Relaxed structures: TaNb3V2C6

A uniaxial stress strained TaNb3V2C6 along [010]. Positive strain is tensile. Indices refer to the conventional cell of the ordered crystal (C2/m). On the hexagonal axes of the simpler crystal in which V and Ta aren't told apart, [010] is of the type <11-20>. The atoms and the rest of the lattice relaxed, so that the only stress is the imposed one.

TaNb3V2C6 (C2/m), -0.8% uniaxial strain along [010], relaxed in PBEsol:
{"group": "C2/m", "cell": {"a": 10.207, "b": 3.059, "c": 8.707, "beta": 115.07}, "sites": [["C", "4i", 0.0089, 0, 0.7547], ["C", "4i", 0.1669, 0.5, 0.5884], ["C", "4i", 0.1726, 0.5, 0.08], ["Nb", "2a", 0, 0, 0], ["Nb", "4i", 0.1659, 0.5, 0.328], ["Ta", "2c", 0, 0, 0.5], ["V", "4i", 0.1684, 0.5, 0.8395]]}

TaNb3V2C6 (C2/m), +0.8% uniaxial strain along [010], relaxed in PBEsol:
{"group": "C2/m", "cell": {"a": 10.155, "b": 3.108, "c": 8.694, "beta": 115.17}, "sites": [["C", "4i", 0.0085, 0, 0.7545], ["C", "4i", 0.1668, 0.5, 0.5884], ["C", "4i", 0.1722, 0.5, 0.0797], ["Nb", "2a", 0, 0, 0], ["Nb", "4i", 0.1658, 0.5, 0.3279], ["Ta", "2c", 0, 0, 0.5], ["V", "4i", 0.1683, 0.5, 0.8394]]}

TaNb3V2C6 (C2/m), +1.6% uniaxial strain along [010], relaxed in PBEsol:
{"group": "C2/m", "cell": {"a": 10.128, "b": 3.133, "c": 8.686, "beta": 115.22}, "sites": [["C", "4i", 0.0084, 0, 0.7544], ["C", "4i", 0.1667, 0.5, 0.5884], ["C", "4i", 0.172, 0.5, 0.0796], ["Nb", "2a", 0, 0, 0], ["Nb", "4i", 0.1658, 0.5, 0.3279], ["Ta", "2c", 0, 0, 0.5], ["V", "4i", 0.1684, 0.5, 0.8395]]}

TaNb3V2C6 (C2/m), +1.6% uniaxial strain along [010], other dimensions held, relaxed in PBEsol:
{"group": "C2/m", "cell": {"a": 10.178, "b": 3.133, "c": 8.701, "beta": 115.13}, "sites": [["C", "4i", 0.0081, 0, 0.7543], ["C", "4i", 0.1666, 0.5, 0.5883], ["C", "4i", 0.172, 0.5, 0.0796], ["Nb", "2a", 0, 0, 0], ["Nb", "4i", 0.166, 0.5, 0.3278], ["Ta", "2c", 0, 0, 0.5], ["V", "4i", 0.1681, 0.5, 0.8395]]}
